Trigonal La3Fe5TiO14 from first principles

The starting structure is that of La3Ga5SnO14 (P321), with Ga replaced by Fe, and Sn replaced by Ti.

VASP relaxed the atoms and the lattice in PBE+U, with PBE PAW potentials (O, Ti_pv, Fe_pv, La), a 520 eV cutoff, Gaussian smearing of 0.05 eV, U = 5.3 eV on Fe d and 3×3×4 k-points along the computed cell's own vectors. r2SCAN was run once at that geometry, with no U, from the same starting spins. The spins are collinear and spin–orbit coupling is left out, so no moment has an orbital part. An atom's moment is the part within a sphere round it, so the atoms' moments needn't add up to the cell's. In a test, such moments on V to Ni lay typically 0.2 to 0.4 μB from measured ordered moments. In a test, a search of spin orders like the one below ended with antiparallel spins for three in four known antiferromagnets, and with parallel ones for seven in eight ferromagnets.

Computing times, on virtual CPUs of a shared server
Method | k-points | Work | Runs | Total CPU time
PBE+U (VASP) | 3×3×4 | 1 cell of 23 atoms, relaxed | 6 | 2.3 h
r2SCAN (VASP) | 3×3×4 | 1 cell of 23 atoms, fixed geometry | 1 | 47 min
A total includes any relaxation, mostly from another method's geometry, and further runs for band edges, spin states, other properties or references, whose cells and meshes can differ.

The PBE+U formation energy is against the pure elements, each relaxed by the same method but with no U on Fe. It includes the fitted corrections of Wang et al. (2021) that the Materials Project uses: −0.687 eV for each O and −2.256 eV for each Fe. In a test on known compounds, such values lay typically 0.05 eV per atom from measured enthalpies, and over 0.18 in one case of ten. It doesn't show whether the crystal is stable against other compounds.

Net spin moment of the 23-atom cell: PBE+U gives 5.00 μB, r2SCAN gives 5.00 μB
Formation energy: PBE+U gives −2.665 eV/atom
Volume: PBE+U gives 13.56 Å³ per atom

In PBE+U the state given has antiparallel spins that don't cancel, and a gap at the computed k-points. Its spins started with sizes of 5 μB on Fe. The crystal was first relaxed from a start with parallel spins, and two other patterns of signs were then tried at that geometry. The lower lay 104 meV per atom of Fe below the first state, so it was relaxed in its turn and is the one given. The first had parallel spins, with a net moment of 25.00 μB for this cell. An order that wasn't tried may lie lower. The relaxation kept the symmetry of the atoms and their starting spins. Any distortions of under 0.02 Å were then averaged out.

The crystal is trigonal (P321). Its 23-atom cell in extended XYZ format, in Å:
23
Lattice="8.2942 0 0 -4.1471 7.183 0 0 0 5.2348" pbc="T T T"
O -0.357 1.528 4.006
O 3.002 6.11 4.006
O -2.645 6.728 4.006
O 3.79 5.655 1.229
O 7.149 1.073 1.229
O 1.502 0.455 1.229
O 0.732 3.273 1.59
O 0.947 6.18 1.59
O -1.679 4.913 1.59
O 0 4.789 4.307
O 4.147 2.394 0.928
O 2.468 2.27 3.645
O 5.094 1.003 3.645
O 4.879 3.91 3.645
Ti 0 0 0
Fe 4.147 2.394 2.79
Fe 0 4.789 2.445
Fe 0.962 1.667 2.617
Fe -3.185 5.516 2.617
Fe 6.37 0 2.617
La 2.39 4.14 0
La -1.757 3.043 0
La 3.513 0 0

Spin moments in μB, in the same order of atoms:
PBE+U: 0.12 0.12 0.12 0.12 0.12 0.12 −0.02 −0.02 −0.02 −0.15 −0.15 −0.02 −0.02 −0.02 0.07 −4.13 −4.13 4.23 4.23 4.23 0.02 0.02 0.02
r2SCAN: 0.16 0.16 0.16 0.16 0.16 0.16 −0.02 −0.02 −0.02 −0.20 −0.20 −0.02 −0.02 −0.02 0.07 −3.87 −3.87 4.01 4.01 4.01 0.02 0.02 0.02